Computed properties of Sn4ZrGeS12 (C2/m)

This crystal was built from Sn2GeSe6 (P-3m1; itself made from SnSe2 by substitution) by replacing Se by S, then replacing 50% of the Ge by Zr in an ordered pattern.

Method
We optimised the atoms and lattice with plane-wave rev-vdW-DF2 in VASP, keeping the symmetry.

Computing times, on virtual CPUs of a shared AMD EPYC server
Method | k-points | One run
rev-vdW-DF2 (VASP) | 8×8×8 | 11 min on 16 CPUs
One run is the wall time to compute the 18-atom cell from scratch, at fixed geometry with those k-points, plus any analysis of its bands, orbitals and charges, which differs between methods.

The formation energy's elemental references include the S8 molecule. The density of states is a broadened average over interpolated bands, and can be 20% or more from the value at the Fermi level itself.

Structure
Monoclinic, C2/m (No. 12), with a = 35.400 Å, b = 3.635 Å, c = 6.361 Å, β = 99.8°
Zr 2a (0, 0, 0)
Ge 2d (0, 1/2, 1/2)
S 4i (0.0396, 0, 0.386), 4i (0.4593, 0, 0.135), 4i (0.6226, 0, 0.297), 4i (0.1229, 0, 0.797), 4i (0.2084, 0, 0.544), 4i (0.7085, 0, 0.045)
Sn 4i (0.3344, 0, 0.329), 4i (0.1655, 0, 0.170)

Properties
Property | rev-vdW-DF2
Formation energy (eV/atom) | −0.646
Volume per atom (Å³) | 22.41
Density of states within 0.4 eV of E_F (states/eV per atom) | 0.23

It has no band gap in rev-vdW-DF2, and the states at the Fermi level are mainly S p.

Stability
Its rev-vdW-DF2 energy of mixing from Sn2GeS6 and Sn2ZrS6 in the P-3m1 structure is +26 meV/atom.